Relaxed structures: LaIr2Ge2

In LaIr2Ge2, a fraction x of the Ge atoms was replaced by Si. Every composition used one cell of 20 atoms with 8 of these sites, and the atoms and the lattice relaxed.

LaIr2Ge2 (P4/nmm), relaxed in r2SCAN (VASP):
{"group": "P4/nmm", "origin": 2, "cell": {"a": 4.288, "c": 10.177}, "sites": [["Ge", "2b", 0.25, 0.75, 0.5], ["Ge", "2c", 0.25, 0.25, 0.1294], ["Ir", "2a", 0.25, 0.75, 0], ["Ir", "2c", 0.25, 0.25, 0.3735], ["La", "2c", 0.25, 0.25, 0.7449]]}

LaIr2Ge2 (P4/nmm), relaxed in PBEsol (VASP):
{"group": "P4/nmm", "origin": 2, "cell": {"a": 4.256, "c": 10.139}, "sites": [["Ge", "2b", 0.25, 0.75, 0.5], ["Ge", "2c", 0.25, 0.25, 0.1302], ["Ir", "2a", 0.25, 0.75, 0], ["Ir", "2c", 0.25, 0.25, 0.3727], ["La", "2c", 0.25, 0.25, 0.7454]]}

La4Ir8Si3Ge5 (C2), relaxed in PBEsol (VASP):
{"group": "C2", "cell": {"a": 20.962, "b": 5.97, "c": 5.986, "beta": 106.58}, "sites": [["Ge", "2a", 0, 0.2446, 0], ["Ge", "2a", 0, 0.7536, 0], ["Ge", "2b", 0, 0.7561, 0.5], ["Ge", "4c", 0.1846, 0.4994, 0.9337], ["Ir", "4c", 0.0615, 0.4938, 0.8053], ["Ir", "4c", 0.0674, 0.0051, 0.3225], ["Ir", "4c", 0.2494, 0.7504, 0.2564], ["Ir", "4c", 0.25, 0.2504, 0.257], ["La", "4c", 0.122, 0.5002, 0.3719], ["La", "4c", 0.1235, 0, 0.8737], ["Si", "2b", 0, 0.2445, 0.5], ["Si", "4c", 0.1869, 0.0014, 0.4381]]}

LaIr2SiGe (I212121), relaxed in PBEsol (VASP):
{"group": "I2_12_12_1", "cell": {"a": 5.956, "b": 5.971, "c": 20.053}, "sites": [["Ge", "4a", 0.2436, 0.5, 0.75], ["Ge", "4c", 0, 0.25, 0.0657], ["Ir", "4b", 0.25, 0.0068, 0.5], ["Ir", "4b", 0.25, 0.4932, 0.5], ["Ir", "4c", 0, 0.25, 0.1895], ["Ir", "4c", 0, 0.25, 0.6837], ["La", "4c", 0, 0.25, 0.3717], ["La", "4c", 0, 0.25, 0.8731], ["Si", "4a", 0.2457, 0, 0.75], ["Si", "4c", 0, 0.25, 0.5634]]}

La4Ir8Si7Ge (I-42m), relaxed in PBEsol (VASP):
{"group": "I-42m", "cell": {"a": 5.918, "c": 19.893}, "sites": [["Ge", "2a", 0, 0, 0], ["Ir", "4d", 0, 0.5, 0.25], ["Ir", "4e", 0, 0, 0.2494], ["Ir", "8i", 0.2449, 0.2449, 0.4358], ["La", "8i", 0.2497, 0.2497, 0.1225], ["Si", "2b", 0, 0, 0.5], ["Si", "4c", 0, 0.5, 0], ["Si", "8i", 0.249, 0.249, 0.3138]]}

LaIr2Si2 (P4/nmm), relaxed in r2SCAN (VASP):
{"group": "P4/nmm", "origin": 2, "cell": {"a": 4.201, "c": 9.994}, "sites": [["Ir", "2a", 0.25, 0.75, 0], ["Ir", "2c", 0.25, 0.25, 0.6257], ["La", "2c", 0.25, 0.25, 0.256], ["Si", "2b", 0.25, 0.75, 0.5], ["Si", "2c", 0.25, 0.25, 0.8731]]}
